Relaxed structures: Ba4PtPd

In Ba4PtPd, every Ba atom was replaced by Ca, Sr or Eu. Each began in the structure of Ba4PtPd, and the atoms and the lattice relaxed within its symmetry.

Ba4PtPd (C2/m), relaxed in PBEsol (our DFT code):
{"group": "C2/m", "cell": {"a": 16.562, "b": 4.504, "c": 7.809, "beta": 118.02}, "sites": [["Ba", "4i", 0.1136, 0, 0.7764], ["Ba", "4i", 0.1139, 0.5, 0.2839], ["Pd", "2a", 0, 0, 0], ["Pt", "2d", 0, 0.5, 0.5]]}

Ba4PtPd (C2/m), relaxed in HISS (our DFT code):
{"group": "C2/m", "cell": {"a": 17.208, "b": 4.632, "c": 8.03, "beta": 117.65}, "sites": [["Ba", "4i", 0.1118, 0, 0.4497], ["Ba", "4i", 0.1123, 0.5, 0.9396], ["Pd", "2a", 0, 0, 0], ["Pt", "2d", 0, 0.5, 0.5]]}

Ba4PtPd (C2/m), relaxed in optB88-vdW (CP2K):
{"group": "C2/m", "cell": {"a": 16.749, "b": 4.599, "c": 7.969, "beta": 118.36}, "sites": [["Ba", "4i", 0.116, 0, 0.779], ["Ba", "4i", 0.1164, 0.5, 0.2864], ["Pd", "2a", 0, 0, 0], ["Pt", "2d", 0, 0.5, 0.5]]}

Ca4PtPd (C2/m), relaxed in r2SCAN (our DFT code):
{"group": "C2/m", "cell": {"a": 14.984, "b": 4.135, "c": 7.136, "beta": 118.16}, "sites": [["Ca", "4i", 0.1177, 0, 0.4546], ["Ca", "4i", 0.1187, 0.5, 0.9478], ["Pd", "2a", 0, 0, 0], ["Pt", "2d", 0, 0.5, 0.5]]}

Ca4PtPd (C2/m), relaxed in HSE06 (our DFT code):
{"group": "C2/m", "cell": {"a": 15.016, "b": 4.19, "c": 7.214, "beta": 118.48}, "sites": [["Ca", "4i", 0.1176, 0, 0.4554], ["Ca", "4i", 0.1186, 0.5, 0.947], ["Pd", "2a", 0, 0, 0], ["Pt", "2d", 0, 0.5, 0.5]]}

Ca4PtPd (C2/m), relaxed in HISS (our DFT code):
{"group": "C2/m", "cell": {"a": 15.096, "b": 4.207, "c": 7.245, "beta": 118.51}, "sites": [["Ca", "4i", 0.117, 0, 0.4553], ["Ca", "4i", 0.1181, 0.5, 0.9461], ["Pd", "2a", 0, 0, 0], ["Pt", "2d", 0, 0.5, 0.5]]}

Sr4PtPd (C2/m), relaxed in r2SCAN (our DFT code):
{"group": "C2/m", "cell": {"a": 16.095, "b": 4.391, "c": 7.59, "beta": 117.84}, "sites": [["Pd", "2a", 0, 0, 0], ["Pt", "2d", 0, 0.5, 0.5], ["Sr", "4i", 0.1149, 0, 0.4514], ["Sr", "4i", 0.1156, 0.5, 0.9445]]}

Sr4PtPd (C2/m), relaxed in HSE06 (our DFT code):
{"group": "C2/m", "cell": {"a": 16.143, "b": 4.418, "c": 7.649, "beta": 118.14}, "sites": [["Pd", "2a", 0, 0, 0], ["Pt", "2d", 0, 0.5, 0.5], ["Sr", "4i", 0.1148, 0, 0.4524], ["Sr", "4i", 0.1158, 0.5, 0.9437]]}

Sr4PtPd (C2/m), relaxed in HISS (our DFT code):
{"group": "C2/m", "cell": {"a": 16.21, "b": 4.43, "c": 7.669, "beta": 118.09}, "sites": [["Pd", "2a", 0, 0, 0], ["Pt", "2d", 0, 0.5, 0.5], ["Sr", "4i", 0.1144, 0, 0.4523], ["Sr", "4i", 0.1155, 0.5, 0.9431]]}

Sr4PtPd (C2/m), relaxed in optB88-vdW (CP2K):
{"group": "C2/m", "cell": {"a": 15.816, "b": 4.401, "c": 7.616, "beta": 118.7}, "sites": [["Pd", "2a", 0, 0, 0], ["Pt", "2d", 0, 0.5, 0.5], ["Sr", "4i", 0.1178, 0, 0.4548], ["Sr", "4i", 0.1184, 0.5, 0.9478]]}

Eu4PtPd (C2/m), spin-polarized, relaxed in r2SCAN (our DFT code):
{"group": "C2/m", "cell": {"a": 15.333, "b": 4.226, "c": 7.307, "beta": 118.45}, "sites": [["Eu", "4i", 0.1197, 0, 0.4565], ["Eu", "4i", 0.1206, 0.5, 0.9506], ["Pd", "2a", 0, 0, 0], ["Pt", "2d", 0, 0.5, 0.5]]}

Eu4PtPd (C2/m), spin-polarized, relaxed in HSE06 (our DFT code):
{"group": "C2/m", "cell": {"a": 15.811, "b": 4.339, "c": 7.53, "beta": 118.22}, "sites": [["Eu", "4i", 0.1162, 0, 0.7776], ["Eu", "4i", 0.117, 0.5, 0.2879], ["Pd", "2a", 0, 0, 0], ["Pt", "2d", 0, 0.5, 0.5]]}

Eu4PtPd (C2/m), spin-polarized, relaxed in HISS (our DFT code):
{"group": "C2/m", "cell": {"a": 15.917, "b": 4.357, "c": 7.561, "beta": 118.13}, "sites": [["Eu", "4i", 0.1155, 0, 0.7764], ["Eu", "4i", 0.1164, 0.5, 0.2877], ["Pd", "2a", 0, 0, 0], ["Pt", "2d", 0, 0.5, 0.5]]}

Sr4PtPd (C2/m), held on the lattice of Ba4PtPd, relaxed in PBEsol (our DFT code):
{"group": "C2/m", "cell": {"a": 16.562, "b": 4.504, "c": 7.809, "beta": 118.02}, "sites": [["Pd", "2a", 0, 0, 0], ["Pt", "2d", 0, 0.5, 0.5], ["Sr", "4i", 0.1067, 0, 0.7677], ["Sr", "4i", 0.1071, 0.5, 0.2787]]}

Sr4PtPd (C2/m), held on the lattice of Ba4PtPd, relaxed in r2SCAN (our DFT code):
{"group": "C2/m", "cell": {"a": 17.194, "b": 4.589, "c": 7.955, "beta": 117.49}, "sites": [["Pd", "2a", 0, 0, 0], ["Pt", "2d", 0, 0.5, 0.5], ["Sr", "4i", 0.1036, 0, 0.7643], ["Sr", "4i", 0.1043, 0.5, 0.2764]]}

Sr4PtPd (C2/m), held on the lattice of Ba4PtPd, relaxed in HSE06 (our DFT code):
{"group": "C2/m", "cell": {"a": 17.139, "b": 4.619, "c": 8.004, "beta": 117.59}, "sites": [["Pd", "2a", 0, 0, 0], ["Pt", "2d", 0, 0.5, 0.5], ["Sr", "4i", 0.1042, 0, 0.4439], ["Sr", "4i", 0.1049, 0.5, 0.9303]]}

Sr4PtPd (C2/m), held on the lattice of Ba4PtPd, relaxed in HISS (our DFT code):
{"group": "C2/m", "cell": {"a": 17.201, "b": 4.633, "c": 8.029, "beta": 117.6}, "sites": [["Pd", "2a", 0, 0, 0], ["Pt", "2d", 0, 0.5, 0.5], ["Sr", "4i", 0.1039, 0, 0.4441], ["Sr", "4i", 0.1047, 0.5, 0.9298]]}
